Relaxed structures: HfZrO4

Shear strain was applied to HfZrO4 between [001] and [110]. The strain is the decrease of the right angle between them, in hundredths of a radian. Only the atoms relaxed in the strained cells.

HfZrO4 (P-4m2), +1.2% shear strain between [001] and [110], relaxed in PBEsol (VASP):
{"group": "C2", "cell": {"a": 5.048, "b": 5.048, "c": 5.154, "beta": 90.69}, "sites": [["Hf", "2b", 0, 0.5036, 0.5], ["O", "4c", 0.2489, 0.7496, 0.7956], ["O", "4c", 0.249, 0.2496, 0.7002], ["Zr", "2a", 0, 0.998, 0]]}

HfZrO4 (P-4m2), +2.4% shear strain between [001] and [110], relaxed in PBEsol (VASP):
{"group": "C2", "cell": {"a": 5.048, "b": 5.048, "c": 5.154, "beta": 91.38}, "sites": [["Hf", "2b", 0, 0.5071, 0.5], ["O", "4c", 0.2479, 0.7492, 0.7958], ["O", "4c", 0.2481, 0.2493, 0.6999], ["Zr", "2a", 0, 0.996, 0]]}

HfZrO4 (P-4m2), +3.6% shear strain between [001] and [110], relaxed in PBEsol (VASP):
{"group": "C2", "cell": {"a": 5.048, "b": 5.048, "c": 5.155, "beta": 92.06}, "sites": [["Hf", "2b", 0, 0.5104, 0.5], ["O", "4c", 0.2472, 0.7489, 0.7962], ["O", "4c", 0.2475, 0.249, 0.6996], ["Zr", "2a", 0, 0.9938, 0]]}
